Relaxed structures: HfCoIn5

In HfCoIn5, one In atom in 20 (12-fold site) was replaced by Al or Cd. All runs used one cell of 28 atoms, in which the atoms and the lattice relaxed.

HfCoIn5 (P4/mmm), relaxed in r2SCAN+rVV10+SOC:
{"group": "P4/mmm", "cell": {"a": 4.442, "c": 7.221}, "sites": [["Co", "1b", 0, 0, 0.5], ["Hf", "1a", 0, 0, 0], ["In", "1c", 0.5, 0.5, 0], ["In", "4i", 0, 0.5, 0.3007]]}

Al substituting for In (12-fold site) in HfCoIn5 (P4/mmm), 1 in 20, relaxed in r2SCAN:
{"group": "I4/mmm", "cell": {"a": 8.896, "c": 14.457}, "sites": [["Al", "2b", 0, 0, 0.5], ["Co", "8f", 0.25, 0.25, 0.25], ["Hf", "8h", 0.2452, 0.2452, 0.5], ["In", "2a", 0, 0, 0], ["In", "4c", 0, 0.5, 0], ["In", "16n", 0, 0.2457, 0.3506], ["In", "16n", 0, 0.2511, 0.1503]]}

Al substituting for In (12-fold site) in HfCoIn5 (P4/mmm), 1 in 20, relaxed in PBEsol:
{"group": "I4/mmm", "cell": {"a": 8.849, "c": 14.345}, "sites": [["Al", "2b", 0, 0, 0.5], ["Co", "8f", 0.25, 0.25, 0.25], ["Hf", "8h", 0.2461, 0.2461, 0.5], ["In", "2a", 0, 0, 0], ["In", "4c", 0, 0.5, 0], ["In", "16n", 0, 0.2458, 0.3511], ["In", "16n", 0, 0.2512, 0.1501]]}

Al substituting for In (12-fold site) in HfCoIn5 (P4/mmm), 1 in 20, relaxed in r2SCAN+rVV10+SOC:
{"group": "I4/mmm", "cell": {"a": 8.848, "c": 14.398}, "sites": [["Al", "2b", 0, 0, 0.5], ["Co", "8f", 0.25, 0.25, 0.25], ["Hf", "8h", 0.2455, 0.2455, 0.5], ["In", "2a", 0, 0, 0], ["In", "4c", 0, 0.5, 0], ["In", "16n", 0, 0.2458, 0.3506], ["In", "16n", 0, 0.2511, 0.1502]]}

Al substituting for In (12-fold site) in HfCoIn5 (P4/mmm), 1 in 20, relaxed in HSE06:
{"group": "I4/mmm", "cell": {"a": 8.874, "c": 14.5}, "sites": [["Al", "2b", 0, 0, 0.5], ["Co", "8f", 0.25, 0.25, 0.25], ["Hf", "8h", 0.245, 0.245, 0.5], ["In", "2a", 0, 0, 0], ["In", "4c", 0, 0.5, 0], ["In", "16n", 0, 0.246, 0.3501], ["In", "16n", 0, 0.251, 0.1508]]}

Cd substituting for In (12-fold site) in HfCoIn5 (P4/mmm), 1 in 20, relaxed in r2SCAN:
{"group": "I4/mmm", "cell": {"a": 8.929, "c": 14.442}, "sites": [["Cd", "2b", 0, 0, 0.5], ["Co", "8f", 0.25, 0.25, 0.25], ["Hf", "8h", 0.2467, 0.2467, 0], ["In", "2a", 0, 0, 0], ["In", "4c", 0, 0.5, 0], ["In", "16n", 0, 0.247, 0.3521], ["In", "16n", 0, 0.2511, 0.1518]]}

Cd substituting for In (12-fold site) in HfCoIn5 (P4/mmm), 1 in 20, relaxed in PBEsol:
{"group": "I4/mmm", "cell": {"a": 8.873, "c": 14.333}, "sites": [["Cd", "2b", 0, 0, 0.5], ["Co", "8f", 0.25, 0.25, 0.25], ["Hf", "8h", 0.247, 0.247, 0], ["In", "2a", 0, 0, 0], ["In", "4c", 0, 0.5, 0], ["In", "16n", 0, 0.2469, 0.3523], ["In", "16n", 0, 0.2511, 0.1514]]}

Cd substituting for In (12-fold site) in HfCoIn5 (P4/mmm), 1 in 20, relaxed in r2SCAN+rVV10+SOC:
{"group": "I4/mmm", "cell": {"a": 8.877, "c": 14.376}, "sites": [["Cd", "2b", 0, 0, 0.5], ["Co", "8f", 0.25, 0.25, 0.25], ["Hf", "8h", 0.247, 0.247, 0], ["In", "2a", 0, 0, 0], ["In", "4c", 0, 0.5, 0], ["In", "16n", 0, 0.247, 0.3521], ["In", "16n", 0, 0.251, 0.1516]]}

Cd substituting for In (12-fold site) in HfCoIn5 (P4/mmm), 1 in 20, relaxed in HSE06:
{"group": "I4/mmm", "cell": {"a": 8.908, "c": 14.476}, "sites": [["Cd", "2b", 0, 0, 0.5], ["Co", "8f", 0.25, 0.25, 0.25], ["Hf", "8h", 0.2465, 0.2465, 0], ["In", "2a", 0, 0, 0], ["In", "4c", 0, 0.5, 0], ["In", "16n", 0, 0.2471, 0.3516], ["In", "16n", 0, 0.2512, 0.1521]]}
